Relaxed structures: Cu2InAlO4

In Cu2InAlO4, every Al atom was replaced by Sc or Ga. Each began in the structure of Cu2InAlO4, and the atoms and the lattice relaxed within its symmetry.

Cu2InScO4 (P2/m), relaxed in PBEsol (VASP):
{"group": "P2/m", "cell": {"a": 5.664, "b": 3.258, "c": 6.009, "beta": 107.86}, "sites": [["Cu", "1a", 0, 0, 0], ["Cu", "1e", 0.5, 0.5, 0], ["In", "1f", 0, 0.5, 0.5], ["O", "2m", 0.1139, 0, 0.3175], ["O", "2n", 0.4019, 0.5, 0.6812], ["Sc", "1g", 0.5, 0, 0.5]]}

Cu2InGaO4 (P2/m), held on the lattice of Cu2InAlO4, relaxed in PBEsol (VASP):
{"group": "P2/m", "cell": {"a": 5.409, "b": 3.06, "c": 5.97, "beta": 108.0}, "sites": [["Cu", "1a", 0, 0, 0], ["Cu", "1e", 0.5, 0.5, 0], ["Ga", "1g", 0.5, 0, 0.5], ["In", "1f", 0, 0.5, 0.5], ["O", "2m", 0.1306, 0, 0.3172], ["O", "2n", 0.4135, 0.5, 0.6806]]}
